Relaxed structures: MgMoO4

One point defect at a time was put into MgMoO4: Mg vacancy; Cu interstitial. The perfect cell has 36 atoms. Its lattice was held, and the atoms relaxed.

A neutral Mg vacancy in MgMoO4 (Cmcm), 36-atom cell, spin-polarized, relaxed in HSE06:
{"group": "P-1", "cell": {"a": 8.258, "b": 8.258, "c": 8.605, "alpha": 69.56, "beta": 69.56, "gamma": 63.28}, "sites": [["Mg", "1h", 0.5, 0.5, 0.5], ["Mg", "2i", 0.1672, 0.1616, 0.1709], ["Mg", "2i", 0.3434, 0.3269, 0.3328], ["Mo", "2i", 0.1008, 0.3938, 0.7548], ["Mo", "2i", 0.2288, 0.9385, 0.5726], ["Mo", "2i", 0.4292, 0.7172, 0.0865], ["O", "2i", 0.0136, 0.9719, 0.7148], ["O", "2i", 0.0514, 0.5913, 0.8146], ["O", "2i", 0.1102, 0.581, 0.286], ["O", "2i", 0.1703, 0.2078, 0.9203], ["O", "2i", 0.2115, 0.1461, 0.4026], ["O", "2i", 0.2376, 0.7217, 0.027], ["O", "2i", 0.2916, 0.7469, 0.4948], ["O", "2i", 0.2919, 0.3718, 0.5718], ["O", "2i", 0.3755, 0.3027, 0.0855], ["O", "2i", 0.3795, 0.9138, 0.1466], ["O", "2i", 0.4013, 0.8876, 0.6734], ["O", "2i", 0.4869, 0.5203, 0.2556]]}

A neutral Mg vacancy in MgMoO4 (Cmcm), 36-atom cell, spin-polarized, relaxed in PBEsol:
{"group": "P-1", "cell": {"a": 8.214, "b": 8.214, "c": 8.574, "alpha": 69.88, "beta": 69.88, "gamma": 63.34}, "sites": [["Mg", "1h", 0.5, 0.5, 0.5], ["Mg", "2i", 0.1697, 0.1636, 0.1664], ["Mg", "2i", 0.3399, 0.3366, 0.3274], ["Mo", "2i", 0.107, 0.396, 0.7488], ["Mo", "2i", 0.226, 0.9403, 0.5775], ["Mo", "2i", 0.4416, 0.7181, 0.0796], ["O", "2i", 0.0073, 0.9771, 0.7191], ["O", "2i", 0.0596, 0.5948, 0.8119], ["O", "2i", 0.0979, 0.5768, 0.3028], ["O", "2i", 0.1644, 0.2048, 0.9188], ["O", "2i", 0.2101, 0.1473, 0.4072], ["O", "2i", 0.2617, 0.7307, 0.0054], ["O", "2i", 0.2851, 0.7498, 0.4954], ["O", "2i", 0.3066, 0.3661, 0.5694], ["O", "2i", 0.3519, 0.3098, 0.0888], ["O", "2i", 0.387, 0.9176, 0.1463], ["O", "2i", 0.402, 0.8858, 0.6832], ["O", "2i", 0.4852, 0.5187, 0.2556]]}

A neutral Mg vacancy in MgMoO4 (Cmcm), 36-atom cell, spin-polarized, relaxed in r2SCAN:
{"group": "P-1", "cell": {"a": 8.193, "b": 8.193, "c": 8.56, "alpha": 70.1, "beta": 70.1, "gamma": 63.44}, "sites": [["Mg", "1h", 0.5, 0.5, 0.5], ["Mg", "2i", 0.1687, 0.1629, 0.1695], ["Mg", "2i", 0.3439, 0.3291, 0.3306], ["Mo", "2i", 0.1043, 0.3917, 0.7539], ["Mo", "2i", 0.2252, 0.9415, 0.5756], ["Mo", "2i", 0.4339, 0.7179, 0.0845], ["O", "2i", 0.0082, 0.9762, 0.7192], ["O", "2i", 0.0558, 0.59, 0.8183], ["O", "2i", 0.1077, 0.582, 0.2917], ["O", "2i", 0.1719, 0.2009, 0.9196], ["O", "2i", 0.2063, 0.1509, 0.4051], ["O", "2i", 0.242, 0.7261, 0.0211], ["O", "2i", 0.2863, 0.7478, 0.4961], ["O", "2i", 0.2989, 0.3689, 0.5712], ["O", "2i", 0.3654, 0.3055, 0.0869], ["O", "2i", 0.386, 0.9151, 0.1496], ["O", "2i", 0.4013, 0.8901, 0.6782], ["O", "2i", 0.4887, 0.5173, 0.2552]]}

A neutral Cu interstitial in MgMoO4 (Cmcm), 36-atom cell, spin-polarized, relaxed in HSE06:
{"group": "C2", "cell": {"a": 14.061, "b": 8.664, "c": 8.605, "beta": 114.21}, "sites": [["Cu", "2a", 0, 0.2439, 0], ["Mg", "4c", 0.0825, 0.0812, 0.4087], ["Mg", "4c", 0.0842, 0.587, 0.9135], ["Mg", "4c", 0.2453, 0.0832, 0.2478], ["Mo", "2a", 0, 0.9182, 0], ["Mo", "2b", 0, 0.7276, 0.5], ["Mo", "4c", 0.1665, 0.2282, 0.8321], ["Mo", "4c", 0.1675, 0.4384, 0.3349], ["O", "4c", 0.071, 0.8457, 0.4265], ["O", "4c", 0.0785, 0.817, 0.9227], ["O", "4c", 0.0812, 0.556, 0.1625], ["O", "4c", 0.0822, 0.1121, 0.6606], ["O", "4c", 0.0843, 0.0656, 0.1688], ["O", "4c", 0.087, 0.6085, 0.6692], ["O", "4c", 0.0929, 0.3485, 0.9058], ["O", "4c", 0.0956, 0.3202, 0.4067], ["O", "4c", 0.2388, 0.3456, 0.762], ["O", "4c", 0.2391, 0.321, 0.2621], ["O", "4c", 0.247, 0.0566, 0.4945], ["O", "4c", 0.2496, 0.6089, 0.9985]]}

A neutral Cu interstitial in MgMoO4 (Cmcm), 36-atom cell, spin-polarized, relaxed in PBEsol:
37
Lattice="2.8659 -4.3125 -6.3763 -2.8659 -4.3125 6.3763 -5.7318 0 -6.3763" pbc="T T T"
Mg -2.827 -4.299 -9.563
O -4.213 -4.5 -7.974
O -1.436 -4.441 -7.973
O -2.847 -2.24 -6.563
Mg -5.711 -8.612 -6.378
Mg -2.831 -4.3 -6.385
O -2.822 -6.351 -6.191
O -5.714 -2.039 -6.186
O -4.322 -8.397 -4.797
Mo -2.833 -7.376 -4.787
O -4.226 -4.104 -4.795
O -1.45 -4.104 -4.781
O 1.515 -4.084 -4.768
Mo -5.702 -3.062 -4.782
Mo 0.027 -3.064 -4.777
O -5.69 -2.039 -3.378
O 0.015 -2.039 -3.373
O -2.836 -6.358 -3.314
Mg -2.841 -4.286 -3.205
O -2.839 -2.261 -3.069
O 0.041 -6.552 -3.001
O -5.713 -6.55 -2.999
Cu -2.837 -7.267 -1.594
Mo -5.71 -5.531 -1.592
Mo 0.038 -5.531 -1.596
O -7.191 -4.5 -1.591
O -4.225 -4.495 -1.593
O -1.447 -4.495 -1.595
Mo -2.836 -1.333 -1.594
O -1.371 -0.128 -1.592
O 0.041 -6.55 -0.19
O -2.833 -2.261 -0.119
Mg -2.832 -4.286 0.017
O -2.836 -6.358 0.126
O -4.222 -4.104 1.593
O -1.447 -4.104 1.607
Mg -2.841 -4.3 3.197

A neutral Cu interstitial in MgMoO4 (Cmcm), 36-atom cell, spin-polarized, relaxed in r2SCAN:
37
Lattice="2.8692 -4.3079 -6.3514 -2.8692 -4.3079 6.3514 -5.7385 0 -6.3514" pbc="T T T"
Mg -2.797 -4.306 -9.502
O -4.219 -4.492 -7.945
O -1.417 -4.409 -7.943
O -2.848 -2.234 -6.536
Mg -2.807 -4.296 -6.387
O -2.827 -6.357 -6.187
O -5.727 -2.046 -6.165
O -4.326 -8.388 -4.795
Mo -2.844 -7.374 -4.788
O -4.232 -4.111 -4.795
O -1.431 -4.109 -4.762
Mo -5.709 -3.07 -4.764
O 1.516 -4.08 -4.732
Mo 0.034 -3.066 -4.739
O -5.691 -2.046 -3.363
O -2.845 -6.336 -3.343
O 0.018 -2.049 -3.34
Mg -2.851 -4.265 -3.205
O -2.838 -2.263 -3.105
O -5.72 -6.544 -2.99
O 0.038 -6.542 -2.991
Cu -2.836 -7.192 -1.587
Mo -5.72 -5.523 -1.588
Mo 0.041 -5.522 -1.588
O -7.199 -4.492 -1.582
O -4.229 -4.493 -1.587
O -1.451 -4.493 -1.589
Mo -2.84 -1.387 -1.588
O -1.393 -0.1 -1.584
O 0.04 -6.543 -0.186
O -2.841 -2.263 -0.071
Mg -2.828 -4.266 0.029
O -2.835 -6.335 0.168
O -4.248 -4.109 1.587
O -1.447 -4.112 1.619
Mg -2.873 -4.295 3.211
Mg -2.883 -4.306 6.326
